Tetragonal TiCo3Al2 from first principles

The starting structure is a calculated one from the Alexandria database (agm003436012).

Method
PBEsol: plane-wave DFT (GPAW), gave the structure
MACE-MPA-0: machine-learned potential, relaxed for itself
r2SCAN: meta-GGA DFT (VASP), at the PBEsol geometry

Computing times, on virtual CPUs of a shared Intel Xeon server
Method | k-points | One run
PBEsol (GPAW) | 13×13×4 | 1.8 min on 8 CPUs
r2SCAN (VASP) | 13×13×4 | not given
OFR2 (VASP) | 13×13×4 | not given
TM (VASP) | 13×13×4 | not given
MACE-MPA-0 | n/a | under 1 s on 1 CPU
PBEsol+DMFT (w2dynamics) | 12×12×4 | not given
One run is the wall time to compute the 6-atom cell from scratch, at fixed geometry with those k-points, plus any analysis of its bands, orbitals and charges, which differs between methods. DMFT's k-points and times are for primitive cells, which can have fewer atoms, and one run covers its bands and all the iterations of its loop.

The density of states is a broadened average over interpolated bands, and can be 20% or more from the value at the Fermi level itself. Bulk TiCo3Al2 was computed with parallel spins. At its relaxed geometry under PBEsol, the lower of two antiparallel starts ends within 15 meV per magnetic atom, so the true order is left open.

Structure
data_TiCo3Al2
_symmetry_space_group_name_H-M 'P4/mmm'
_symmetry_Int_Tables_number 123
_cell_length_a 2.902
_cell_length_b 2.902
_cell_length_c 8.427
_cell_angle_alpha 90
_cell_angle_beta 90
_cell_angle_gamma 90
loop_
_atom_site_label
_atom_site_fract_x
_atom_site_fract_y
_atom_site_fract_z
Al1 0 0 0.3374
Ti1 0 0 0
Co1 0.5 0.5 0.5
Co2 0.5 0.5 0.1661

Stability
At 0 K, PBEsol in the program Quantum ESPRESSO finds no imaginary vibration at the zone centre.

Properties
Property | Method and value
Formation energy (eV/atom) | PBEsol gives −0.568, MACE-MPA-0 gives −0.547
Spin moment per atom (μB) | PBEsol gives 0.07, r2SCAN gives 0.21
Volume per atom (Å³) | PBEsol gives 11.83, MACE-MPA-0 gives 12.17
Bulk modulus (GPa) | MACE-MPA-0 gives 173
Density of states at E_F (states/eV per atom) | PBEsol gives 0.61, r2SCAN gives 0.39
Shear modulus (GPa) | MACE-MPA-0 gives 87

It has no band gap in PBEsol, and the states at the Fermi level are mainly Co d. The force field EAM has no result, as it relaxes the parent to another structure. Dynamical mean-field theory (PBEsol+DMFT in w2dynamics; U = 7.3 eV and J = 0.88 eV on Co d; U = 3.7 eV and J = 0.57 eV on Ti d) describes the paramagnet at 600 K. Such results depend on U and J. The paramagnet is a Fermi liquid. It has a mass enhancement of 1.5 and no large unscreened d moment.